Crystal record: Bi2FeNiO6 (R3)

The starting structure is that of BiFeO3 (R3c), with 1/2 of the Fe replaced by Ni in one ordered arrangement.

Method
We optimised the atoms and lattice with plane-wave PBEsol in VASP, keeping the symmetry. For comparison we relaxed it with the machine-learned potential SevenNet-l3i5.

Computing times, on virtual CPUs of a shared server
Method | k-points | One run
PBEsol (VASP) | 7×7×7 | 3.3 min on 4 CPUs
SevenNet-l3i5 | n/a | under 1 s on 1 CPU
One run is the wall time to compute the 10-atom cell from scratch, at fixed geometry with those k-points, plus any analysis of its bands, orbitals and charges, which differs between methods.

The density of states is a broadened average over interpolated bands, and can be 20% or more from the value at the Fermi level itself. PBEsol often misses the gap of magnetic compounds like this one. Bulk Bi2FeNiO6 was computed with parallel spins. At its relaxed geometry under PBEsol, one antiparallel start ends about 35 meV per magnetic atom higher, and no other order was tried.

Properties
Property | Method and value
Formation energy (eV/atom) | PBEsol gives −1.181
Spin moment per atom (μB) | PBEsol gives 0.40
Volume per atom (Å³) | PBEsol gives 11.31, SevenNet-l3i5 gives 12.76
Bulk modulus (GPa) | SevenNet-l3i5 gives 65
Density of states at E_F (states/eV per atom) | PBEsol gives 0.49

It has no band gap in PBEsol, and the states at the Fermi level are mainly Fe d. Local-orbital PBE in the program CP2K has no result, as it didn't converge within the allowed steps.

Stability
At 0 K, SevenNet-l3i5 finds it unstable, with imaginary vibration in a supercell of 80 atoms (down to 36i cm⁻¹).

Structure
data_Bi2FeNiO6
_symmetry_space_group_name_H-M 'R3'
_symmetry_Int_Tables_number 146
_cell_length_a 5.455
_cell_length_b 5.455
_cell_length_c 13.167
_cell_angle_alpha 90
_cell_angle_beta 90
_cell_angle_gamma 120
loop_
_atom_site_label
_atom_site_fract_x
_atom_site_fract_y
_atom_site_fract_z
O1 0.3073 0.2239 0.125
O2 0.101 0.3356 0.2892
Fe1 0 0 0.2154
Ni1 0 0 0.7198
Bi1 0 0 0.4891
Bi2 0 0 0.9871